Relaxed structures: RuGa

In RuGa, every Ga atom was replaced by Al, Ti or Zr. Each began in the structure of RuGa, and the atoms and the lattice relaxed within its symmetry.

RuGa (Pm-3m), relaxed in revPBE (Quantum ESPRESSO):
{"group": "Pm-3m", "cell": {"a": 3.041}, "sites": [["Ga", "1a", 0, 0, 0], ["Ru", "1b", 0.5, 0.5, 0.5]]}

RuGa (Pm-3m), relaxed in SCAN (GPAW):
{"group": "Pm-3m", "cell": {"a": 2.986}, "sites": [["Ga", "1a", 0, 0, 0], ["Ru", "1b", 0.5, 0.5, 0.5]]}

RuAl (Pm-3m), relaxed in revPBE (Quantum ESPRESSO):
{"group": "Pm-3m", "cell": {"a": 3.015}, "sites": [["Al", "1a", 0, 0, 0], ["Ru", "1b", 0.5, 0.5, 0.5]]}

RuTi (Pm-3m), relaxed in revPBE (Quantum ESPRESSO):
{"group": "Pm-3m", "cell": {"a": 3.094}, "sites": [["Ru", "1b", 0.5, 0.5, 0.5], ["Ti", "1a", 0, 0, 0]]}

RuZr (Pm-3m), relaxed in revPBE (Quantum ESPRESSO):
{"group": "Pm-3m", "cell": {"a": 3.282}, "sites": [["Ru", "1b", 0.5, 0.5, 0.5], ["Zr", "1a", 0, 0, 0]]}

RuZr (Pm-3m), relaxed in SCAN (GPAW):
{"group": "Pm-3m", "cell": {"a": 3.251}, "sites": [["Ru", "1b", 0.5, 0.5, 0.5], ["Zr", "1a", 0, 0, 0]]}

RuAl (Pm-3m), held on the lattice of RuGa, relaxed in PBE (VASP):
{"group": "Pm-3m", "cell": {"a": 3.03}, "sites": [["Al", "1a", 0, 0, 0], ["Ru", "1b", 0.5, 0.5, 0.5]]}

RuAl (Pm-3m), held on the lattice of RuGa, relaxed in revPBE (Quantum ESPRESSO):
{"group": "Pm-3m", "cell": {"a": 3.041}, "sites": [["Al", "1a", 0, 0, 0], ["Ru", "1b", 0.5, 0.5, 0.5]]}

RuAl (Pm-3m), held on the lattice of RuGa, relaxed in SCAN (GPAW):
{"group": "Pm-3m", "cell": {"a": 2.986}, "sites": [["Al", "1a", 0, 0, 0], ["Ru", "1b", 0.5, 0.5, 0.5]]}
